Relaxed structures: Ba4AsSe3

In Ba4AsSe3, every Se atom was replaced by S or Te. Each began in the structure of Ba4AsSe3, and the atoms and the lattice relaxed within its symmetry.

Ba4AsSe3 (Pm-3m), relaxed in PBEsol (VASP):
{"group": "Pm-3m", "cell": {"a": 6.554}, "sites": [["As", "1b", 0.5, 0.5, 0.5], ["Ba", "1a", 0, 0, 0], ["Ba", "3c", 0, 0.5, 0.5], ["Se", "3d", 0, 0, 0.5]]}

Ba4AsSe3 (Pm-3m), relaxed in WC (GPAW):
{"group": "Pm-3m", "cell": {"a": 6.569}, "sites": [["As", "1b", 0.5, 0.5, 0.5], ["Ba", "1a", 0, 0, 0], ["Ba", "3c", 0, 0.5, 0.5], ["Se", "3d", 0, 0, 0.5]]}

Ba4AsSe3 (Pm-3m), relaxed in rMS-RPBEl (VASP):
{"group": "Pm-3m", "cell": {"a": 6.716}, "sites": [["As", "1b", 0.5, 0.5, 0.5], ["Ba", "1a", 0, 0, 0], ["Ba", "3c", 0, 0.5, 0.5], ["Se", "3d", 0, 0, 0.5]]}

Ba4AsS3 (Pm-3m), relaxed in PBEsol (VASP):
{"group": "Pm-3m", "cell": {"a": 6.387}, "sites": [["As", "1b", 0.5, 0.5, 0.5], ["Ba", "1a", 0, 0, 0], ["Ba", "3c", 0, 0.5, 0.5], ["S", "3d", 0, 0, 0.5]]}

Ba4AsS3 (Pm-3m), relaxed in rMS-RPBEl (VASP):
{"group": "Pm-3m", "cell": {"a": 6.541}, "sites": [["As", "1b", 0.5, 0.5, 0.5], ["Ba", "1a", 0, 0, 0], ["Ba", "3c", 0, 0.5, 0.5], ["S", "3d", 0, 0, 0.5]]}

Ba4AsTe3 (Pm-3m), relaxed in PBEsol (VASP):
{"group": "Pm-3m", "cell": {"a": 6.864}, "sites": [["As", "1b", 0.5, 0.5, 0.5], ["Ba", "1a", 0, 0, 0], ["Ba", "3c", 0, 0.5, 0.5], ["Te", "3d", 0, 0, 0.5]]}

Ba4AsTe3 (Pm-3m), relaxed in WC (GPAW):
{"group": "Pm-3m", "cell": {"a": 6.874}, "sites": [["As", "1b", 0.5, 0.5, 0.5], ["Ba", "1a", 0, 0, 0], ["Ba", "3c", 0, 0.5, 0.5], ["Te", "3d", 0, 0, 0.5]]}

Ba4AsTe3 (Pm-3m), relaxed in rMS-RPBEl (VASP):
{"group": "Pm-3m", "cell": {"a": 7.047}, "sites": [["As", "1b", 0.5, 0.5, 0.5], ["Ba", "1a", 0, 0, 0], ["Ba", "3c", 0, 0.5, 0.5], ["Te", "3d", 0, 0, 0.5]]}

Ba4AsTe3 (Pm-3m), held on the lattice of Ba4AsSe3, relaxed in r2SCAN (VASP):
{"group": "Pm-3m", "cell": {"a": 6.653}, "sites": [["As", "1b", 0.5, 0.5, 0.5], ["Ba", "1a", 0, 0, 0], ["Ba", "3c", 0, 0.5, 0.5], ["Te", "3d", 0, 0, 0.5]]}

Ba4AsTe3 (Pm-3m), held on the lattice of Ba4AsSe3, relaxed in PBEsol (VASP):
{"group": "Pm-3m", "cell": {"a": 6.554}, "sites": [["As", "1b", 0.5, 0.5, 0.5], ["Ba", "1a", 0, 0, 0], ["Ba", "3c", 0, 0.5, 0.5], ["Te", "3d", 0, 0, 0.5]]}

Ba4AsTe3 (Pm-3m), held on the lattice of Ba4AsSe3, relaxed in rMS-RPBEl (VASP):
{"group": "Pm-3m", "cell": {"a": 6.716}, "sites": [["As", "1b", 0.5, 0.5, 0.5], ["Ba", "1a", 0, 0, 0], ["Ba", "3c", 0, 0.5, 0.5], ["Te", "3d", 0, 0, 0.5]]}
